Relaxed structures: K2MnPI

One point defect at a time was put into K2MnPI: P-on-Mn antisite; K interstitial. The perfect cell has 30 atoms. Its lattice was held, and the atoms relaxed.

A neutral P-on-Mn antisite in K2MnPI (Ima2), 30-atom cell, spin-polarized, not the ground state, relaxed in PBE:
{"group": "C2", "cell": {"a": 10.137, "b": 13.534, "c": 15.404, "beta": 101.73}, "sites": [["I", "4c", 0.0572, 0.4705, 0.6535], ["I", "4c", 0.0991, 0.9657, 0.6803], ["I", "4c", 0.2412, 0.9401, 0.9814], ["K", "4c", 0.0129, 0.2135, 0.6331], ["K", "4c", 0.0424, 0.4386, 0.1498], ["K", "4c", 0.1154, 0.9265, 0.1702], ["K", "4c", 0.1575, 0.695, 0.9477], ["K", "4c", 0.161, 0.7181, 0.7004], ["K", "4c", 0.2092, 0.9312, 0.4811], ["Mn", "2b", 0, 0.6331, 0.5], ["Mn", "4c", 0.1482, 0.1287, 0.869], ["Mn", "4c", 0.1735, 0.6316, 0.3294], ["P", "2a", 0, 0.1293, 0], ["P", "4c", 0.0634, 0.198, 0.1336], ["P", "4c", 0.1524, 0.6797, 0.1797], ["P", "4c", 0.2172, 0.6817, 0.4809]]}

A neutral K interstitial in K2MnPI (Ima2), 30-atom cell, spin-polarized, not the ground state, relaxed in PBE:
31
Lattice="-3.348 3.8056 6.7668 3.348 -3.8056 6.7668 13.3919 7.6112 0" pbc="T T T"
K 8.199 4.365 1.02
K 4.907 2.01 1.333
I 1.456 1.611 1.791
Mn 3.368 -0.267 4.087
Mn 13.203 7.786 4.128
K 11.631 4.715 4.545
P 11.256 9.038 4.494
P 1.419 -1.479 4.58
Mn 6.587 7.378 4.708
P 5.074 1.163 4.784
P 8.321 5.765 4.817
K 5.268 4.351 4.979
K 8.557 2.518 5.076
K 2.064 2.642 5.176
Mn 9.757 7.49 5.57
I 11.506 6.224 7.702
K 1.596 -1.269 7.801
I 8.287 8.986 7.781
K 11.611 9.578 8.005
K 5.095 1.328 8.167
K 8.257 5.325 8.191
I 8.46 1.787 8.44
I 4.855 4.865 8.49
I 1.601 2.094 8.562
K 12.797 3.555 9.076
Mn 3.523 3.567 10.888
Mn 6.972 3.436 11.222
K 11.576 6.7 11.262
P 8.376 5.31 11.468
P 5.12 1.981 11.561
K 1.896 0.776 11.845
